Relaxed structures: Ba2TiNbO6

Biaxial strain was applied to Ba2TiNbO6 in the (001) plane. Positive strain is tensile. The atoms and the rest of the lattice relaxed, so that the only stress is the imposed one.

Ba2TiNbO6 (P4/mmm), relaxed in PBE (Quantum ESPRESSO):
{"group": "P4/mmm", "cell": {"a": 4.076, "c": 8.145}, "sites": [["Ba", "2h", 0.5, 0.5, 0.2397], ["Nb", "1b", 0, 0, 0.5], ["O", "2e", 0, 0.5, 0.5], ["O", "2f", 0, 0.5, 0], ["O", "2g", 0, 0, 0.2502], ["Ti", "1a", 0, 0, 0]]}

Ba2TiNbO6 (P4/mmm), -2% biaxial strain in the (001) plane, relaxed in PBE (Quantum ESPRESSO) (doubtful):
{"group": "P4/mmm", "cell": {"a": 3.995, "c": 8.259}, "sites": [["Ba", "2h", 0.5, 0.5, 0.2395], ["Nb", "1b", 0, 0, 0.5], ["O", "2e", 0, 0.5, 0.5], ["O", "2f", 0, 0.5, 0], ["O", "2g", 0, 0, 0.2506], ["Ti", "1a", 0, 0, 0]]}

Ba2TiNbO6 (P4/mmm), -1% biaxial strain in the (001) plane, relaxed in PBE (Quantum ESPRESSO) (doubtful):
{"group": "P4/mmm", "cell": {"a": 4.035, "c": 8.2}, "sites": [["Ba", "2h", 0.5, 0.5, 0.2396], ["Nb", "1b", 0, 0, 0.5], ["O", "2e", 0, 0.5, 0.5], ["O", "2f", 0, 0.5, 0], ["O", "2g", 0, 0, 0.2504], ["Ti", "1a", 0, 0, 0]]}

Ba2TiNbO6 (P4/mmm), +1% biaxial strain in the (001) plane, relaxed in PBE (Quantum ESPRESSO):
{"group": "P4/mmm", "cell": {"a": 4.117, "c": 8.094}, "sites": [["Ba", "2h", 0.5, 0.5, 0.2396], ["Nb", "1b", 0, 0, 0.5], ["O", "2e", 0, 0.5, 0.5], ["O", "2f", 0, 0.5, 0], ["O", "2g", 0, 0, 0.25], ["Ti", "1a", 0, 0, 0]]}

Ba2TiNbO6 (P4/mmm), +2% biaxial strain in the (001) plane, relaxed in PBE (Quantum ESPRESSO):
{"group": "P4/mmm", "cell": {"a": 4.158, "c": 8.046}, "sites": [["Ba", "2h", 0.5, 0.5, 0.2395], ["Nb", "1b", 0, 0, 0.5], ["O", "2e", 0, 0.5, 0.5], ["O", "2f", 0, 0.5, 0], ["O", "2g", 0, 0, 0.2499], ["Ti", "1a", 0, 0, 0]]}

Ba2TiNbO6 (P4/mmm), +2% biaxial strain in the (001) plane, other dimensions held, relaxed in PBE (Quantum ESPRESSO):
{"group": "P4/mmm", "cell": {"a": 4.158, "c": 8.145}, "sites": [["Ba", "2h", 0.5, 0.5, 0.2394], ["Nb", "1b", 0, 0, 0.5], ["O", "2e", 0, 0.5, 0.5], ["O", "2f", 0, 0.5, 0], ["O", "2g", 0, 0, 0.2507], ["Ti", "1a", 0, 0, 0]]}
